Relaxed structures: Si5Ge7

Hydrostatic pressure was applied to Si5Ge7. The atoms and the lattice relaxed at each pressure.

Si5Ge7 (Cm), at 1 GPa, relaxed in PBEsol (GPAW):
{"group": "Cm", "cell": {"a": 14.585, "b": 3.913, "c": 9.362, "beta": 106.0}, "sites": [["Ge", "2a", 0.0338, 0.5, 0.1256], ["Ge", "2a", 0.1327, 0, 0.2001], ["Ge", "2a", 0.1987, 0, 0.4697], ["Ge", "2a", 0.2568, 0, 0.0701], ["Ge", "2a", 0.2991, 0.5, 0.5403], ["Ge", "2a", 0.4106, 0, 0.2562], ["Ge", "2a", 0.4251, 0.5, 0.414], ["Si", "2a", 0.0762, 0, 0.5972], ["Si", "2a", 0.09, 0.5, 0.7441], ["Si", "2a", 0.243, 0.5, 0.9174], ["Si", "2a", 0.3696, 0.5, 0.8024], ["Si", "2a", 0.4645, 0, 0.8628]]}

Si5Ge7 (Cm), at 2 GPa, relaxed in PBEsol (GPAW):
{"group": "Cm", "cell": {"a": 14.531, "b": 3.898, "c": 9.326, "beta": 106.02}, "sites": [["Ge", "2a", 0.0338, 0.5, 0.1256], ["Ge", "2a", 0.1327, 0, 0.2002], ["Ge", "2a", 0.1986, 0, 0.4697], ["Ge", "2a", 0.2568, 0, 0.0702], ["Ge", "2a", 0.2991, 0.5, 0.5402], ["Ge", "2a", 0.4106, 0, 0.2562], ["Ge", "2a", 0.4251, 0.5, 0.414], ["Si", "2a", 0.0762, 0, 0.5972], ["Si", "2a", 0.09, 0.5, 0.7441], ["Si", "2a", 0.243, 0.5, 0.9174], ["Si", "2a", 0.3697, 0.5, 0.8025], ["Si", "2a", 0.4645, 0, 0.8627]]}

Si5Ge7 (Cm), at 3 GPa, relaxed in PBEsol (GPAW):
{"group": "Cm", "cell": {"a": 14.479, "b": 3.884, "c": 9.292, "beta": 106.03}, "sites": [["Ge", "2a", 0.0338, 0.5, 0.1256], ["Ge", "2a", 0.1328, 0, 0.2002], ["Ge", "2a", 0.1986, 0, 0.4697], ["Ge", "2a", 0.2568, 0, 0.0702], ["Ge", "2a", 0.2991, 0.5, 0.5402], ["Ge", "2a", 0.4107, 0, 0.2562], ["Ge", "2a", 0.425, 0.5, 0.414], ["Si", "2a", 0.0762, 0, 0.5973], ["Si", "2a", 0.09, 0.5, 0.7441], ["Si", "2a", 0.243, 0.5, 0.9174], ["Si", "2a", 0.3697, 0.5, 0.8025], ["Si", "2a", 0.4645, 0, 0.8626]]}
